Computed properties of Mg2PbHg4Te7 (R3m)

Mg2PbHg4Te7 was derived from Mg2CdHg4Te7 (R3m; itself made from HgTe by substitution) by replacing Cd by Pb.

HSE06: hybrid DFT (VASP), gave the structure
r2SCAN: meta-GGA DFT (VASP), relaxed for itself
PET-MAD-S 1.6: machine-learned potential, relaxed for itself

Computing times, on virtual CPUs of a shared Intel Xeon server
Method | k-points | One run
HSE06 (VASP) | 3×3×3 | 8.8 min on 16 CPUs
r2SCAN (VASP) | 6×6×6 | 3.8 min on 16 CPUs
mBEEF (VASP) | 6×6×6 | 7.1 min on 8 CPUs
M06-HF (VASP) | 3×3×3 | 14 min on 16 CPUs
PET-MAD-S 1.6 | n/a | under 1 s on 1 CPU
One run is the wall time to compute the 14-atom cell from scratch, at fixed geometry with those k-points, plus any analysis of its bands, orbitals and charges, which differs between methods. Semilocal runs correct the energies, forces and stresses of HSE06 (VASP) for a coarse k-mesh, and a single run's time leaves them out.

A machine-learned potential finds that this structure, once disturbed, distorts and gains at least 21 meV per atom. Spin-orbit coupling is left out of the properties listed below, though the crystal holds Hg, Pb and Te. The HSE06 k-mesh is coarse, which can put its gap about 0.1 eV off.

The crystal is trigonal (R3m). Its primitive cell in extended XYZ format, in Å:
14
Lattice="-4.6409 0 0 2.3205 -4.0192 0 2.3205 1.3397 27.3547" pbc="T T T"
Mg 0 -2.679 26.987
Mg 0 0 11.967
Pb 0 -2.679 3.837
Te 0 -2.679 24.165
Te 0 0 20.381
Te 2.32 -1.34 16.591
Te 0 -2.679 12.782
Te 0 0 9.134
Te -2.32 -1.34 5.353
Te 0 -2.679 0.504
Hg 0 0 23.25
Hg 2.32 -1.34 19.466
Hg 0 -2.679 15.668
Hg -2.32 -1.34 8.237

Band gap (eV): HSE06 gives 0.66, r2SCAN gives 0.27
Formation energy (eV/atom): HSE06 gives −0.477, r2SCAN gives −0.437, PET-MAD-S 1.6 gives −0.468
Volume per atom (Å³): HSE06 gives 36.45, r2SCAN gives 36.56, PET-MAD-S 1.6 gives 36.54

In HSE06 the gap is direct; the valence edge is mainly Te p; the conduction edge is mainly Hg s and Te p. M06-HF typically makes a semiconductor's gap 4.5 eV too wide. The hybrid M06-HF in the program VASP disagrees on the band gap, giving 5.44 eV. PBEsol in the program VASP disagrees on the formation energy, giving −0.316 eV/atom.

At 0 K, PET-MAD-S 1.6 finds a vibration that is very soft or unstable.